Relaxed structures: ZnAl2O4

In ZnAl2O4, one Al atom in 8 was replaced by Sn or Hg. All runs used one cell of 28 atoms, in which the atoms and the lattice relaxed.

Sn substituting for Al in ZnAl2O4 (I41/amd), 1 in 8, relaxed in PBEsol (VASP):
{"group": "P2/m", "cell": {"a": 5.879, "b": 5.781, "c": 8.229, "beta": 91.45}, "sites": [["Al", "1a", 0, 0, 0], ["Al", "1f", 0, 0.5, 0.5], ["Al", "1h", 0.5, 0.5, 0.5], ["Al", "4o", 0.2367, 0.2523, 0.2581], ["O", "2m", 0.0186, 0, 0.2372], ["O", "2m", 0.4507, 0, 0.2619], ["O", "2n", 0.0216, 0.5, 0.2708], ["O", "2n", 0.4645, 0.5, 0.2658], ["O", "4o", 0.2238, 0.238, 0.023], ["O", "4o", 0.2476, 0.2821, 0.4886], ["Sn", "1d", 0.5, 0, 0], ["Zn", "2m", 0.2511, 0, 0.6208], ["Zn", "2n", 0.2544, 0.5, 0.8687]]}

Hg substituting for Al in ZnAl2O4 (I41/amd), 1 in 8, spin-polarized, relaxed in PBEsol (VASP):
{"group": "P2/m", "cell": {"a": 5.852, "b": 5.764, "c": 8.263, "beta": 91.78}, "sites": [["Al", "1a", 0, 0, 0], ["Al", "1f", 0, 0.5, 0.5], ["Al", "1h", 0.5, 0.5, 0.5], ["Al", "4o", 0.2359, 0.2508, 0.2589], ["Hg", "1d", 0.5, 0, 0], ["O", "2m", 0.0131, 0, 0.2361], ["O", "2m", 0.4431, 0, 0.2732], ["O", "2n", 0.0198, 0.5, 0.2709], ["O", "2n", 0.4648, 0.5, 0.266], ["O", "4o", 0.2168, 0.2434, 0.0255], ["O", "4o", 0.2466, 0.2828, 0.4891], ["Zn", "2m", 0.2539, 0, 0.6208], ["Zn", "2n", 0.2569, 0.5, 0.8685]]}
